Relaxed structures: Pt6Ni5P

The amount of Pd in Pt6Ni5P was varied, by putting it in place of one Ni atom (site 3 of 3) in cells of 36, 24 and 12 atoms. In each cell the atoms and the lattice relaxed.

Pd substituting for Ni (site 3 of 3) in Pt6Ni5P (Immm), 6.67% Pd, spin-polarized, relaxed in r2SCAN:
{"group": "Imm2", "cell": {"a": 7.026, "b": 11.892, "c": 11.509}, "sites": [["Ni", "2a", 0, 0, 0.3088], ["Ni", "2a", 0, 0, 0.6944], ["Ni", "2a", 0, 0, 0.9933], ["Ni", "2b", 0, 0.5, 0.1495], ["Ni", "4d", 0, 0.1655, 0.8473], ["Ni", "4d", 0, 0.1677, 0.1487], ["Ni", "4d", 0, 0.3298, 0.0012], ["Ni", "4d", 0, 0.3327, 0.6926], ["Ni", "4d", 0, 0.3345, 0.31], ["P", "2b", 0, 0.5, 0.5074], ["P", "4d", 0, 0.169, 0.5021], ["Pd", "2b", 0, 0.5, 0.8512], ["Pt", "4c", 0.2072, 0, 0.5035], ["Pt", "4c", 0.2282, 0.5, 0.3352], ["Pt", "4c", 0.2395, 0.5, 0.6605], ["Pt", "8e", 0.2187, 0.3332, 0.4992], ["Pt", "8e", 0.2248, 0.1673, 0.3348], ["Pt", "8e", 0.2331, 0.1677, 0.6644]]}

Pd substituting for Ni (site 3 of 3) in Pt6Ni5P (Immm), 6.67% Pd, spin-polarized, relaxed in PBEsol:
{"group": "Imm2", "cell": {"a": 6.941, "b": 11.792, "c": 11.47}, "sites": [["Ni", "2a", 0, 0, 0.3101], ["Ni", "2a", 0, 0, 0.6932], ["Ni", "2a", 0, 0, 0.9963], ["Ni", "2b", 0, 0.5, 0.1515], ["Ni", "4d", 0, 0.1674, 0.8457], ["Ni", "4d", 0, 0.1675, 0.1526], ["Ni", "4d", 0, 0.3309, 0.0013], ["Ni", "4d", 0, 0.3338, 0.6897], ["Ni", "4d", 0, 0.3348, 0.3101], ["P", "2b", 0, 0.5, 0.5038], ["P", "4d", 0, 0.1694, 0.5016], ["Pd", "2b", 0, 0.5, 0.8477], ["Pt", "4c", 0.2104, 0, 0.5026], ["Pt", "4c", 0.231, 0.5, 0.3357], ["Pt", "4c", 0.2408, 0.5, 0.6608], ["Pt", "8e", 0.2214, 0.3333, 0.4993], ["Pt", "8e", 0.2276, 0.1681, 0.3354], ["Pt", "8e", 0.233, 0.167, 0.6645]]}

Pd substituting for Ni (site 3 of 3) in Pt6Ni5P (Immm), 10% Pd, spin-polarized, relaxed in r2SCAN:
24
Lattice="-1.9826 -3.5137 -5.7633 1.9826 3.5137 -5.7633 7.9568 -0.0151 0" pbc="T T T"
Pd 5.968 -0.011 -9.823
Ni 1.989 -0.004 -9.747
Ni 3.988 0.002 -7.992
Ni 7.947 -0.025 -7.992
Pt 1.979 -1.634 -7.661
Pt 2 1.626 -7.661
Pt 5.983 -1.695 -7.615
Pt 5.952 1.673 -7.615
Ni 1.946 -3.519 -5.761
Pt 0.005 -1.569 -5.754
Pt 3.969 -1.436 -5.79
P 1.989 -0.004 -5.836
P 5.968 -0.011 -5.79
Pt 7.967 1.413 -5.79
Pt 3.974 1.561 -5.754
Ni 2.032 3.511 -5.761
Pt 1.97 -1.6 -3.867
Pt 2.008 1.593 -3.867
Pt 5.977 -1.568 -3.848
Pt 5.958 1.546 -3.848
Ni 0.013 0.004 -3.56
Ni 3.966 -0.012 -3.56
Ni 1.989 -0.004 -1.727
Ni 5.968 -0.011 -1.697

Pd substituting for Ni (site 3 of 3) in Pt6Ni5P (Immm), 10% Pd, spin-polarized, relaxed in PBEsol:
24
Lattice="-1.9672 -3.4807 -5.7342 1.9672 3.4807 -5.7342 7.8744 -0.0032 0" pbc="T T T"
Ni 1.969 -0.001 -9.7
Pd 5.906 -0.002 -9.731
Ni 0.003 -0.004 -7.935
Ni 3.934 0.002 -7.935
Pt 5.91 -1.666 -7.582
Pt 1.965 -1.628 -7.621
Pt 1.972 1.626 -7.621
Pt 5.902 1.661 -7.582
Pt 3.929 -1.453 -5.753
P 1.969 -0.001 -5.772
P 5.906 -0.002 -5.767
Pt 7.883 1.448 -5.753
Ni 1.928 -3.475 -5.73
Pt 0.008 -1.544 -5.732
Pt 3.93 1.543 -5.732
Ni 2.009 3.474 -5.73
Pt 1.948 -1.582 -3.846
Pt 5.927 -1.578 -3.845
Pt 1.989 1.58 -3.846
Pt 5.885 1.573 -3.845
Ni 3.936 -0.012 -3.55
Ni 7.875 0.007 -3.55
Ni 1.969 -0.001 -1.749
Ni 5.906 -0.002 -1.715

Pd substituting for Ni (site 3 of 3) in Pt6Ni5P (Immm), 20% Pd, spin-polarized, relaxed in r2SCAN:
12
Lattice="-3.9862 0 0 0 7.1043 0 1.9931 -3.5521 -5.7468" pbc="T T T"
Pd 0 3.552 -4.041
Pt -1.993 -1.563 -3.835
Pt -1.993 1.563 -3.835
Ni 0 0 -3.539
Ni -1.993 3.552 -2.234
Pt 0 1.862 -1.859
Pt 0 5.243 -1.859
Ni -1.993 0 -1.662
P 0 3.552 -0.067
Ni 0 0 -0.018
Pt -1.993 2.089 -0.018
Pt -1.993 5.016 -0.018

Pd substituting for Ni (site 3 of 3) in Pt6Ni5P (Immm), 20% Pd, spin-polarized, relaxed in PBEsol:
12
Lattice="-3.9512 0 0 0 7.0129 0 1.9756 -3.5065 -5.7424" pbc="T T T"
Pd 0 3.506 -3.999
Pt -1.976 -1.554 -3.843
Pt -1.976 1.554 -3.843
Ni 0 0 -3.553
Ni -1.976 3.506 -2.213
Pt 0 1.826 -1.857
Pt 0 5.187 -1.857
Ni -1.976 0 -1.704
P 0 3.506 -0.067
Ni 0 0 -0.004
Pt -1.976 2.037 -0.015
Pt -1.976 4.976 -0.015
